Relaxed structures: Ga3Al2As4Sb

In Ga3Al2As4Sb, every Al atom was replaced by B or In. Each began in the structure of Ga3Al2As4Sb, and the atoms and the lattice relaxed within its symmetry.

Ga3Al2As4Sb (Imm2), relaxed in r2SCAN (our DFT code):
{"group": "Imm2", "cell": {"a": 4.081, "b": 4.082, "c": 28.815}, "sites": [["Al", "2b", 0, 0.5, 0.2062], ["Al", "2b", 0, 0.5, 0.8034], ["As", "2a", 0, 0, 0.3515], ["As", "2a", 0, 0, 0.5453], ["As", "2a", 0, 0, 0.7548], ["As", "2a", 0, 0, 0.9485], ["Ga", "2b", 0, 0.5, 0.4002], ["Ga", "2b", 0, 0.5, 0.5937], ["Ga", "2b", 0, 0.5, 0.9969], ["Sb", "2a", 0, 0, 0.1495]]}

Ga3Al2As4Sb (Imm2), relaxed in PBEsol (our DFT code):
{"group": "Imm2", "cell": {"a": 4.076, "b": 4.077, "c": 28.756}, "sites": [["Al", "2a", 0, 0, 0.2061], ["Al", "2a", 0, 0, 0.8034], ["As", "2b", 0, 0.5, 0.3517], ["As", "2b", 0, 0.5, 0.5453], ["As", "2b", 0, 0.5, 0.7548], ["As", "2b", 0, 0.5, 0.9486], ["Ga", "2a", 0, 0, 0.4002], ["Ga", "2a", 0, 0, 0.5937], ["Ga", "2a", 0, 0, 0.9969], ["Sb", "2b", 0, 0.5, 0.1494]]}

Ga3Al2As4Sb (Imm2), relaxed in SOGGA11 (VASP):
{"group": "Imm2", "cell": {"a": 4.084, "b": 4.085, "c": 28.765}, "sites": [["Al", "2a", 0, 0, 0.2071], ["Al", "2a", 0, 0, 0.8035], ["As", "2b", 0, 0.5, 0.3512], ["As", "2b", 0, 0.5, 0.5449], ["As", "2b", 0, 0.5, 0.7553], ["As", "2b", 0, 0.5, 0.9483], ["Ga", "2a", 0, 0, 0.3999], ["Ga", "2a", 0, 0, 0.5933], ["Ga", "2a", 0, 0, 0.9966], ["Sb", "2b", 0, 0.5, 0.1499]]}

Ga3Al2As4Sb (Imm2), relaxed in HSE06 (our DFT code):
{"group": "Imm2", "cell": {"a": 4.087, "b": 4.088, "c": 28.865}, "sites": [["Al", "2b", 0, 0.5, 0.2062], ["Al", "2b", 0, 0.5, 0.8032], ["As", "2a", 0, 0, 0.3513], ["As", "2a", 0, 0, 0.5455], ["As", "2a", 0, 0, 0.7547], ["As", "2a", 0, 0, 0.9485], ["Ga", "2b", 0, 0.5, 0.4], ["Ga", "2b", 0, 0.5, 0.594], ["Ga", "2b", 0, 0.5, 0.997], ["Sb", "2a", 0, 0, 0.1497]]}

Ga3Al2As4Sb (Imm2), relaxed in WC (SIESTA):
{"group": "Imm2", "cell": {"a": 4.104, "b": 4.107, "c": 28.966}, "sites": [["Al", "2b", 0, 0.5, 0.2061], ["Al", "2b", 0, 0.5, 0.8032], ["As", "2a", 0, 0, 0.3514], ["As", "2a", 0, 0, 0.5454], ["As", "2a", 0, 0, 0.7547], ["As", "2a", 0, 0, 0.9485], ["Ga", "2b", 0, 0.5, 0.4001], ["Ga", "2b", 0, 0.5, 0.5939], ["Ga", "2b", 0, 0.5, 0.9969], ["Sb", "2a", 0, 0, 0.1496]]}

Ga3B2As4Sb (Imm2), relaxed in PBEsol (our DFT code):
{"group": "Imm2", "cell": {"a": 3.765, "b": 3.803, "c": 27.429}, "sites": [["As", "2a", 0, 0, 0.3346], ["As", "2a", 0, 0, 0.5514], ["As", "2a", 0, 0, 0.7545], ["As", "2a", 0, 0, 0.9431], ["B", "2b", 0, 0.5, 0.2141], ["B", "2b", 0, 0.5, 0.7945], ["Ga", "2b", 0, 0.5, 0.3888], ["Ga", "2b", 0, 0.5, 0.6044], ["Ga", "2b", 0, 0.5, 0.9967], ["Sb", "2a", 0, 0, 0.168]]}

Ga3B2As4Sb (Imm2), relaxed in HSE06 (our DFT code):
{"group": "Imm2", "cell": {"a": 3.788, "b": 3.8, "c": 27.586}, "sites": [["As", "2a", 0, 0, 0.3351], ["As", "2a", 0, 0, 0.5512], ["As", "2a", 0, 0, 0.7541], ["As", "2a", 0, 0, 0.9434], ["B", "2b", 0, 0.5, 0.2133], ["B", "2b", 0, 0.5, 0.7947], ["Ga", "2b", 0, 0.5, 0.3895], ["Ga", "2b", 0, 0.5, 0.6045], ["Ga", "2b", 0, 0.5, 0.9972], ["Sb", "2a", 0, 0, 0.1669]]}

Ga3B2As4Sb (Imm2), relaxed in WC (SIESTA):
{"group": "Imm2", "cell": {"a": 3.802, "b": 3.834, "c": 27.685}, "sites": [["As", "2b", 0, 0.5, 0.3349], ["As", "2b", 0, 0.5, 0.5513], ["As", "2b", 0, 0.5, 0.7545], ["As", "2b", 0, 0.5, 0.9432], ["B", "2a", 0, 0, 0.2136], ["B", "2a", 0, 0, 0.7947], ["Ga", "2a", 0, 0, 0.3891], ["Ga", "2a", 0, 0, 0.6044], ["Ga", "2a", 0, 0, 0.9968], ["Sb", "2b", 0, 0.5, 0.1675]]}

Ga3In2As4Sb (Imm2), relaxed in r2SCAN (our DFT code):
{"group": "Imm2", "cell": {"a": 4.186, "b": 4.2, "c": 29.787}, "sites": [["As", "2a", 0, 0, 0.1396], ["As", "2a", 0, 0, 0.5487], ["As", "2a", 0, 0, 0.7457], ["As", "2a", 0, 0, 0.9574], ["Ga", "2b", 0, 0.5, 0.003], ["Ga", "2b", 0, 0.5, 0.4114], ["Ga", "2b", 0, 0.5, 0.5942], ["In", "2b", 0, 0.5, 0.1926], ["In", "2b", 0, 0.5, 0.7983], ["Sb", "2a", 0, 0, 0.3591]]}

Ga3In2As4Sb (Imm2), relaxed in PBEsol (our DFT code):
{"group": "Imm2", "cell": {"a": 4.177, "b": 4.193, "c": 29.657}, "sites": [["As", "2b", 0, 0.5, 0.1397], ["As", "2b", 0, 0.5, 0.5487], ["As", "2b", 0, 0.5, 0.7457], ["As", "2b", 0, 0.5, 0.9573], ["Ga", "2a", 0, 0, 0.003], ["Ga", "2a", 0, 0, 0.4113], ["Ga", "2a", 0, 0, 0.5943], ["In", "2a", 0, 0, 0.1927], ["In", "2a", 0, 0, 0.7983], ["Sb", "2b", 0, 0.5, 0.359]]}

Ga3In2As4Sb (Imm2), relaxed in SOGGA11 (VASP):
{"group": "Imm2", "cell": {"a": 4.199, "b": 4.217, "c": 29.784}, "sites": [["As", "2b", 0, 0.5, 0.138], ["As", "2b", 0, 0.5, 0.5483], ["As", "2b", 0, 0.5, 0.7453], ["As", "2b", 0, 0.5, 0.9584], ["Ga", "2a", 0, 0, 0.0032], ["Ga", "2a", 0, 0, 0.413], ["Ga", "2a", 0, 0, 0.5932], ["In", "2a", 0, 0, 0.1916], ["In", "2a", 0, 0, 0.7985], ["Sb", "2b", 0, 0.5, 0.3605]]}

Ga3In2As4Sb (Imm2), relaxed in HSE06 (our DFT code):
{"group": "Imm2", "cell": {"a": 4.192, "b": 4.205, "c": 29.807}, "sites": [["As", "2a", 0, 0, 0.1401], ["As", "2a", 0, 0, 0.5488], ["As", "2a", 0, 0, 0.7458], ["As", "2a", 0, 0, 0.9571], ["Ga", "2b", 0, 0.5, 0.0029], ["Ga", "2b", 0, 0.5, 0.411], ["Ga", "2b", 0, 0.5, 0.5945], ["In", "2b", 0, 0.5, 0.1929], ["In", "2b", 0, 0.5, 0.7983], ["Sb", "2a", 0, 0, 0.3587]]}

Ga3In2As4Sb (Imm2), relaxed in WC (SIESTA):
{"group": "Imm2", "cell": {"a": 4.207, "b": 4.225, "c": 29.887}, "sites": [["As", "2b", 0, 0.5, 0.1399], ["As", "2b", 0, 0.5, 0.5487], ["As", "2b", 0, 0.5, 0.7458], ["As", "2b", 0, 0.5, 0.9572], ["Ga", "2a", 0, 0, 0.0029], ["Ga", "2a", 0, 0, 0.4111], ["Ga", "2a", 0, 0, 0.5944], ["In", "2a", 0, 0, 0.1928], ["In", "2a", 0, 0, 0.7982], ["Sb", "2b", 0, 0.5, 0.3589]]}
